Relaxed structures: Si3C

Films of Si3C with (001) faces were cut to different thicknesses. Each has the bulk's composition, and bare surfaces. Indices refer to the conventional cell of the ordered crystal (Cmcm). The in-plane lattice was held at the bulk's, and all atoms relaxed.

The (001) surface of Si3C (Cmcm), 5.0 Å film, relaxed in r2SCAN (VASP):
12
Lattice="6.0834 0.0037 0 -2.0044 5.7437 0 0 0 16.3196" pbc="T T F"
Si 0.479 2.135 6.515
Si 2.221 4.59 6.515
C 0.569 3.917 6.655
Si 4.535 1.103 6.925
Si 1.737 1.12 8.16
C 3.4 1.908 8.16
Si 3.595 3.738 8.16
Si -0.313 4.543 8.16
Si 4.535 1.103 9.395
C 0.569 3.917 9.664
Si 0.479 2.135 9.804
Si 2.221 4.59 9.804

The (001) surface of Si3C (Cmcm), 5.0 Å film, relaxed in PBEsol (GPAW):
12
Lattice="6.1243 0.0015 0 -2.02 5.7816 0 0 0 16.3196" pbc="T T F"
Si 0.469 2.149 6.581
C 0.57 3.943 6.607
Si 2.23 4.631 6.581
Si 4.538 1.127 6.904
Si 1.766 1.093 8.16
C 3.413 1.926 8.16
Si 3.656 3.755 8.16
Si -0.272 4.541 8.16
Si 4.538 1.127 9.416
Si 0.469 2.149 9.739
C 0.57 3.943 9.713
Si 2.23 4.631 9.739

The (001) surface of Si3C (Cmcm), 6.6 Å film, relaxed in r2SCAN (VASP):
16
Lattice="6.0834 0.0037 0 -2.0044 5.7437 0 0 0 17.9794" pbc="T T F"
Si 4.214 1.33 6.505
Si 0.359 2.069 6.646
C 0.712 3.816 6.635
Si 2.245 4.725 6.646
Si -0.215 4.474 8.105
Si 1.79 1.073 8.151
C 3.491 1.844 8.237
Si 3.657 3.703 8.151
C 0.588 3.904 9.743
Si 0.422 2.044 9.828
Si 2.289 4.674 9.828
Si 4.294 1.274 9.875
Si 1.834 1.022 11.333
C 3.367 1.932 11.344
Si 3.72 3.679 11.333
Si -0.135 4.417 11.475

The (001) surface of Si3C (Cmcm), 6.6 Å film, relaxed in PBEsol (GPAW):
16
Lattice="6.1243 0.0015 0 -2.02 5.7816 0 0 0 17.9794" pbc="T T F"
Si 4.26 1.325 6.493
C 0.738 3.824 6.673
Si 0.344 2.078 6.798
Si 2.257 4.772 6.798
Si -0.2 4.49 8.127
Si 1.843 1.048 8.198
C 3.524 1.847 8.207
Si 3.723 3.697 8.198
Si 0.381 2.086 9.782
C 0.58 3.936 9.772
Si 2.261 4.735 9.782
Si 4.305 1.293 9.852
Si 1.847 1.011 11.182
Si 3.76 3.706 11.182
C 3.366 1.959 11.307
Si -0.155 4.458 11.487

The (001) surface of Si3C (Cmcm), 8.3 Å film, relaxed in r2SCAN (VASP):
20
Lattice="6.0834 0.0037 0 -2.0044 5.7437 0 0 0 19.6392" pbc="T T F"
Si 4.226 1.322 6.506
Si 0.381 2.069 6.595
Si 2.252 4.705 6.595
C 0.697 3.826 6.674
Si 1.793 1.075 8.102
Si 3.656 3.7 8.102
C 3.502 1.836 8.235
Si -0.217 4.475 8.154
Si 4.351 1.233 9.82
Si 0.478 2.01 9.82
C 0.593 3.9 9.82
Si 2.34 4.632 9.82
C 3.502 1.836 11.404
Si 1.793 1.075 11.538
Si 3.656 3.7 11.538
Si -0.217 4.475 11.485
Si 0.381 2.069 13.045
C 0.697 3.826 12.965
Si 2.252 4.705 13.045
Si 4.226 1.322 13.133

The (001) surface of Si3C (Cmcm), 8.3 Å film, relaxed in PBEsol (GPAW):
20
Lattice="6.1243 0.0015 0 -2.02 5.7816 0 0 0 19.6392" pbc="T T F"
Si 4.235 1.342 6.489
Si 0.354 2.092 6.711
C 0.688 3.86 6.675
Si 2.247 4.759 6.711
Si 1.835 1.067 8.12
Si 3.703 3.698 8.12
C 3.541 1.835 8.244
Si -0.212 4.499 8.17
Si 4.392 1.231 9.82
Si 0.476 2.028 9.82
C 0.599 3.923 9.82
Si 2.347 4.664 9.82
C 3.541 1.835 11.395
Si 1.835 1.067 11.519
Si 3.703 3.698 11.519
Si -0.212 4.499 11.47
Si 0.354 2.092 12.928
Si 2.247 4.759 12.928
C 0.688 3.86 12.964
Si 4.235 1.342 13.15

The (001) surface of Si3C (Cmcm), 10.0 Å film, relaxed in r2SCAN (VASP):
24
Lattice="6.0834 0.0037 0 -2.0044 5.7437 0 0 0 21.299" pbc="T T F"
Si 4.373 1.218 6.64
Si 0.395 2.121 6.711
C 0.601 3.894 6.689
Si 2.207 4.675 6.711
Si 1.835 1.098 8.083
Si 3.648 3.652 8.083
Si -0.289 4.526 8.163
C 3.542 1.807 8.276
Si 0.488 2.038 9.77
C 0.54 3.938 9.812
Si 2.316 4.614 9.77
Si 4.384 1.21 9.872
Si -0.305 4.537 11.427
Si 1.763 1.134 11.529
C 3.539 1.81 11.487
Si 3.591 3.709 11.529
C 0.537 3.94 13.023
Si 4.368 1.221 13.136
Si 0.431 2.095 13.216
Si 2.244 4.649 13.216
Si 1.872 1.073 14.588
C 3.478 1.853 14.611
Si 3.684 3.627 14.588
Si -0.294 4.53 14.659

The (001) surface of Si3C (Cmcm), 10.0 Å film, relaxed in PBEsol (GPAW):
24
Lattice="6.1243 0.0015 0 -2.02 5.7816 0 0 0 21.299" pbc="T T F"
Si 4.321 1.282 6.574
C 0.623 3.906 6.706
Si 0.364 2.126 6.803
Si 2.218 4.737 6.803
Si 1.871 1.084 8.105
Si 3.699 3.659 8.105
Si -0.268 4.538 8.19
C 3.574 1.811 8.297
Si 0.48 2.051 9.769
C 0.557 3.953 9.829
Si 2.327 4.653 9.769
Si 4.411 1.218 9.879
Si -0.306 4.565 11.42
Si 1.777 1.13 11.53
C 3.547 1.83 11.47
Si 3.624 3.733 11.53
C 0.53 3.972 13.002
Si 4.372 1.245 13.109
Si 0.405 2.124 13.194
Si 2.233 4.7 13.194
Si 1.887 1.046 14.496
Si 3.74 3.657 14.496
C 3.481 1.877 14.593
Si -0.216 4.501 14.725
